Relaxed structures: YScInN3

In YScInN3, every In atom was replaced by Al or Ga. Each began in the structure of YScInN3, and the atoms and the lattice relaxed within its symmetry.

YScGaN3 (I4mm), held on the lattice of YScInN3, relaxed in PBEsol (VASP):
{"group": "I4mm", "cell": {"a": 3.308, "c": 14.011}, "sites": [["Ga", "2a", 0, 0, 0.6507], ["N", "2a", 0, 0, 0.162], ["N", "2a", 0, 0, 0.5094], ["N", "2a", 0, 0, 0.8473], ["Sc", "2a", 0, 0, 0.0028], ["Y", "2a", 0, 0, 0.3278]]}
